Relaxed structures: AuAsO4

Films of AuAsO4 with (100) faces were cut to different thicknesses. Each has the bulk's composition, and bare surfaces. Indices refer to the conventional cell of the ordered crystal (I-4). The in-plane lattice was held at the bulk's, and all atoms relaxed.

AuAsO4 (I-4), relaxed in r2SCAN+D3(BJ):
{"group": "I-4", "cell": {"a": 6.016, "c": 4.416}, "sites": [["As", "2d", 0, 0.5, 0.75], ["Au", "2a", 0, 0, 0], ["O", "8g", 0.1192, 0.3081, 0.9825]]}

The (100) surface of AuAsO4 (I-4), 6.0 Å film, relaxed in HSE06:
12
Lattice="4.5592 0 0 0 6.0383 0 0 0 18.3394" pbc="T T F"
O 3.362 1.739 7.034
O 3.977 5.006 6.959
Au 2.752 3.593 7.766
As 3.35 0.288 7.894
O 1.961 5.339 8.271
O 1.697 2.356 8.909
O 3.976 0.663 9.431
O 4.24 3.718 10.068
As 1.07 2.731 10.445
Au 0.472 5.465 10.573
O 1.082 1.281 11.306
O 1.697 4.051 11.38

The (100) surface of AuAsO4 (I-4), 6.0 Å film, relaxed in PBEsol:
12
Lattice="4.5044 0 0 0 6.0264 0 0 0 18.3394" pbc="T T F"
O 3.398 1.817 7.029
O 3.935 5.066 6.998
Au 2.72 3.627 7.775
As 3.283 0.372 7.944
O 1.892 5.368 8.31
O 1.663 2.279 8.821
O 3.915 0.734 9.518
O 4.144 3.671 10.029
As 1.03 2.641 10.395
Au 0.468 5.413 10.565
O 1.146 1.196 11.31
O 1.683 3.974 11.341

The (100) surface of AuAsO4 (I-4), 6.0 Å film, relaxed in r2SCAN:
12
Lattice="4.4713 0 0 0 6.0348 0 0 0 18.3394" pbc="T T F"
O 3.339 1.763 7.014
O 3.922 5.041 6.965
Au 2.695 3.604 7.758
As 3.281 0.323 7.909
O 1.888 5.362 8.286
O 1.642 2.31 8.87
O 3.878 0.708 9.469
O 4.124 3.69 10.053
As 1.045 2.694 10.431
Au 0.459 5.448 10.582
O 1.104 1.255 11.325
O 1.687 4.011 11.375

The (100) surface of AuAsO4 (I-4), 6.0 Å film, relaxed in r2SCAN+D3(BJ):
12
Lattice="4.4166 0 0 0 6.0156 0 0 0 18.3394" pbc="T T F"
O 3.316 1.772 7.009
O 3.875 5.038 6.954
Au 2.659 3.6 7.751
As 3.241 0.336 7.91
O 1.851 5.354 8.289
O 1.62 2.295 8.862
O 3.828 0.713 9.477
O 4.06 3.67 10.05
As 1.032 2.672 10.43
Au 0.45 5.423 10.588
O 1.108 1.236 11.33
O 1.667 3.985 11.385

The (100) surface of AuAsO4 (I-4), 9.0 Å film, relaxed in HSE06:
18
Lattice="4.5592 0 0 0 6.0383 0 0 0 21.3526" pbc="T T F"
O 3.623 4.892 6.718
O 2.922 1.638 6.999
As 3.351 0.203 7.776
Au 2.739 3.503 7.935
O 2.297 5.243 8.737
O 0.046 0.667 8.811
O 2.039 2.374 9.425
O 0.064 4.188 10.042
Au 0.07 0 10.676
As 1.102 3.019 10.676
O 0.064 1.851 11.311
O 2.039 3.665 11.927
O 0.046 5.371 12.542
O 2.297 0.795 12.615
Au 2.739 2.535 13.417
As 3.351 5.836 13.577
O 2.922 4.4 14.353
O 3.623 1.147 14.634

The (100) surface of AuAsO4 (I-4), 9.0 Å film, relaxed in PBEsol:
18
Lattice="4.5044 0 0 0 6.0264 0 0 0 21.3526" pbc="T T F"
O 3.543 4.919 6.705
O 2.88 1.69 6.966
As 3.288 0.248 7.795
Au 2.707 3.516 7.945
O 0.063 0.74 8.824
O 2.251 5.25 8.787
O 2.067 2.329 9.43
O 0.061 4.178 9.997
Au 0.079 0 10.676
As 1.109 3.013 10.676
O 0.061 1.849 11.355
O 2.067 3.698 11.922
O 0.063 5.286 12.529
O 2.251 0.776 12.566
Au 2.707 2.511 13.408
As 3.288 5.779 13.558
O 2.88 4.337 14.387
O 3.543 1.107 14.647

The (100) surface of AuAsO4 (I-4), 9.0 Å film, relaxed in r2SCAN:
18
Lattice="4.4713 0 0 0 6.0348 0 0 0 21.3526" pbc="T T F"
O 3.558 4.904 6.697
O 2.844 1.64 6.959
As 3.276 0.214 7.769
Au 2.687 3.492 7.928
O 0.05 0.719 8.809
O 2.236 5.242 8.75
O 2.04 2.334 9.442
O 0.054 4.177 10.007
Au 0.071 0 10.676
As 1.092 3.017 10.676
O 0.054 1.857 11.346
O 2.04 3.701 11.911
O 0.05 5.316 12.543
O 2.236 0.793 12.602
Au 2.687 2.543 13.425
As 3.276 5.821 13.583
O 2.844 4.395 14.393
O 3.558 1.131 14.655

The (100) surface of AuAsO4 (I-4), 9.0 Å film, relaxed in r2SCAN+D3(BJ):
18
Lattice="4.4166 0 0 0 6.0156 0 0 0 21.3526" pbc="T T F"
O 3.521 4.887 6.692
O 2.804 1.635 6.948
As 3.234 0.213 7.766
Au 2.654 3.475 7.923
O 2.2 5.221 8.748
O 0.051 0.729 8.814
O 2.03 2.319 9.446
O 0.045 4.163 10
Au 0.065 0 10.676
As 1.083 3.008 10.676
O 0.045 1.853 11.353
O 2.03 3.697 11.907
O 0.051 5.286 12.538
O 2.2 0.795 12.605
Au 2.654 2.54 13.43
As 3.234 5.803 13.587
O 2.804 4.381 14.405
O 3.521 1.129 14.66

The (100) surface of AuAsO4 (I-4), 12.1 Å film, relaxed in HSE06:
24
Lattice="4.5592 0 0 0 6.0383 0 0 0 24.3658" pbc="T T F"
O 3.687 4.89 6.733
O 2.979 1.637 6.993
As 3.374 0.198 7.781
Au 2.754 3.503 7.917
O 2.276 5.244 8.698
O 0.036 0.662 8.857
O 1.985 2.375 9.368
O 0.021 4.177 10.058
As 1.101 3.019 10.658
Au 0.021 6.028 10.713
O 0.123 1.839 11.371
O 2.159 3.697 11.792
O 4.438 5.36 12.574
O 2.403 1.18 12.995
As 3.381 0 13.708
Au 2.301 3.03 13.653
O 2.301 4.88 14.308
O 4.265 0.644 14.998
O 2.316 2.357 15.509
O 4.556 3.813 15.668
Au 0.474 5.554 16.449
As 1.094 2.821 16.585
O 0.7 1.383 17.373
O 1.407 4.168 17.633

The (100) surface of AuAsO4 (I-4), 12.1 Å film, relaxed in PBEsol:
24
Lattice="4.5044 0 0 0 6.0264 0 0 0 24.3658" pbc="T T F"
O 3.588 4.908 6.716
O 2.919 1.678 6.962
As 3.301 0.234 7.798
Au 2.714 3.507 7.932
O 2.229 5.242 8.756
O 0.054 0.726 8.857
O 2.023 2.324 9.393
O 0.023 4.167 10.015
As 1.108 3.01 10.67
Au 0.033 6.018 10.705
O 0.105 1.838 11.408
O 2.171 3.733 11.805
O 4.423 5.307 12.561
O 2.357 1.176 12.958
As 3.36 0.003 13.696
Au 2.286 3.021 13.661
O 2.275 4.873 14.351
O 4.275 0.689 14.973
O 2.306 2.287 15.509
O 4.481 3.798 15.609
Au 0.462 5.533 16.433
As 1.049 2.779 16.568
O 0.667 1.335 17.403
O 1.336 4.132 17.65

The (100) surface of AuAsO4 (I-4), 12.1 Å film, relaxed in r2SCAN:
24
Lattice="4.4713 0 0 0 6.0348 0 0 0 24.3658" pbc="T T F"
O 3.6 4.903 6.707
O 2.883 1.638 6.954
As 3.29 0.21 7.772
Au 2.696 3.492 7.915
O 2.218 5.242 8.723
O 0.043 0.714 8.84
O 2.004 2.334 9.404
O 0.025 4.17 10.016
As 1.093 3.016 10.668
Au 0.027 6.028 10.699
O 0.1 1.849 11.396
O 2.142 3.73 11.801
O 4.377 5.323 12.565
O 2.335 1.168 12.97
As 3.329 0.001 13.698
Au 2.263 3.024 13.666
O 2.261 4.883 14.35
O 4.239 0.683 14.962
O 2.279 2.303 15.526
O 4.454 3.81 15.643
Au 0.461 5.56 16.451
As 1.054 2.808 16.594
O 0.647 1.379 17.412
O 1.364 4.15 17.659

The (100) surface of AuAsO4 (I-4), 12.1 Å film, relaxed in r2SCAN+D3(BJ):
24
Lattice="4.4166 0 0 0 6.0156 0 0 0 24.3658" pbc="T T F"
O 3.557 4.884 6.705
O 2.839 1.632 6.947
As 3.246 0.208 7.772
Au 2.662 3.473 7.917
O 2.184 5.22 8.728
O 0.045 0.723 8.845
O 1.999 2.317 9.418
O 0.02 4.155 10.011
As 1.083 3.005 10.673
Au 0.026 6.01 10.7
O 0.088 1.843 11.405
O 2.126 3.726 11.806
O 4.334 5.298 12.56
O 2.296 1.164 12.961
As 3.292 0.003 13.693
Au 2.234 3.014 13.666
O 2.228 4.868 14.355
O 4.207 0.691 14.948
O 2.253 2.284 15.521
O 4.392 3.804 15.638
Au 0.453 5.55 16.449
As 1.038 2.8 16.594
O 0.631 1.376 17.419
O 1.349 4.139 17.661

The (100) surface of AuAsO4 (I-4), 15.1 Å film, relaxed in HSE06:
30
Lattice="4.5592 0 0 0 6.0383 0 0 0 27.379" pbc="T T F"
O 3.666 4.896 6.723
O 2.965 1.645 6.995
As 3.378 0.207 7.775
Au 2.759 3.51 7.927
O 2.303 5.251 8.719
O 0.063 0.667 8.828
O 2.022 2.377 9.394
O 0.051 4.176 10.043
As 1.113 3.015 10.67
Au 0.028 6.029 10.687
O 0.111 1.839 11.355
O 2.162 3.682 11.825
O 4.403 5.344 12.531
O 2.359 1.168 13.009
As 3.385 0 13.69
Au 2.259 3.019 13.69
O 2.359 4.871 14.37
O 4.403 0.695 14.848
O 2.162 2.356 15.554
O 0.111 4.199 16.024
Au 0.028 0.009 16.692
As 1.113 3.023 16.709
O 0.051 1.862 17.336
O 2.022 3.661 17.985
O 0.063 5.372 18.551
O 2.303 0.787 18.66
Au 2.759 2.529 19.452
As 3.378 5.832 19.604
O 2.965 4.393 20.384
O 3.666 1.142 20.656

The (100) surface of AuAsO4 (I-4), 15.1 Å film, relaxed in PBEsol:
30
Lattice="4.5044 0 0 0 6.0264 0 0 0 27.379" pbc="T T F"
O 3.575 4.88 6.711
O 2.905 1.652 6.965
As 3.303 0.208 7.795
Au 2.715 3.48 7.94
O 0.071 0.7 8.837
O 2.248 5.216 8.771
O 2.041 2.298 9.411
O 0.042 4.142 10.01
As 1.115 2.984 10.68
Au 0.036 5.997 10.689
O 0.092 1.815 11.398
O 2.176 3.702 11.825
O 4.396 5.285 12.536
O 2.32 1.162 12.978
As 3.365 0 13.69
Au 2.25 3.013 13.69
O 2.32 4.865 14.401
O 4.396 0.742 14.843
O 2.176 2.324 15.554
O 0.092 4.211 15.981
Au 0.036 0.029 16.69
As 1.115 3.043 16.699
O 0.042 1.884 17.369
O 2.041 3.728 17.968
O 0.071 5.326 18.542
O 2.248 0.81 18.608
Au 2.715 2.546 19.439
As 3.303 5.818 19.584
O 2.905 4.375 20.414
O 3.575 1.146 20.668

The (100) surface of AuAsO4 (I-4), 15.1 Å film, relaxed in r2SCAN:
30
Lattice="4.4713 0 0 0 6.0348 0 0 0 27.379" pbc="T T F"
O 3.585 4.905 6.701
O 2.872 1.642 6.956
As 3.291 0.214 7.769
Au 2.698 3.495 7.922
O 2.235 5.246 8.738
O 0.059 0.716 8.823
O 2.024 2.334 9.419
O 0.044 4.166 10.009
As 1.101 3.011 10.676
Au 0.031 6.028 10.684
O 0.091 1.847 11.388
O 2.148 3.715 11.821
O 4.355 5.311 12.537
O 2.307 1.159 12.979
As 3.334 0 13.69
Au 2.227 3.017 13.69
O 2.307 4.876 14.4
O 4.355 0.724 14.842
O 2.148 2.32 15.558
O 0.091 4.188 15.991
Au 0.031 0.007 16.695
As 1.101 3.024 16.703
O 0.044 1.868 17.37
O 2.024 3.701 17.96
O 2.235 0.789 18.641
O 0.059 5.319 18.556
Au 2.698 2.54 19.457
As 3.291 5.821 19.61
O 2.872 4.392 20.423
O 3.585 1.129 20.678

The (100) surface of AuAsO4 (I-4), 15.1 Å film, relaxed in r2SCAN+D3(BJ):
30
Lattice="4.4166 0 0 0 6.0156 0 0 0 27.379" pbc="T T F"
O 3.545 4.881 6.704
O 2.829 1.63 6.953
As 3.247 0.206 7.774
Au 2.663 3.47 7.927
O 2.199 5.217 8.745
O 0.058 0.72 8.833
O 2.016 2.311 9.434
O 0.036 4.148 10.01
As 1.09 2.996 10.684
Au 0.029 6.005 10.69
O 0.08 1.837 11.402
O 2.133 3.709 11.826
O 4.315 5.284 12.541
O 2.271 1.154 12.972
As 3.297 0 13.69
Au 2.201 3.008 13.69
O 2.271 4.861 14.407
O 4.315 0.731 14.838
O 2.133 2.306 15.553
O 0.08 4.178 15.977
Au 0.029 0.011 16.689
As 1.09 3.02 16.695
O 0.036 1.868 17.369
O 2.016 3.704 17.945
O 0.058 5.296 18.546
O 2.199 0.799 18.634
Au 2.663 2.546 19.452
As 3.247 5.81 19.605
O 2.829 4.386 20.426
O 3.545 1.135 20.675
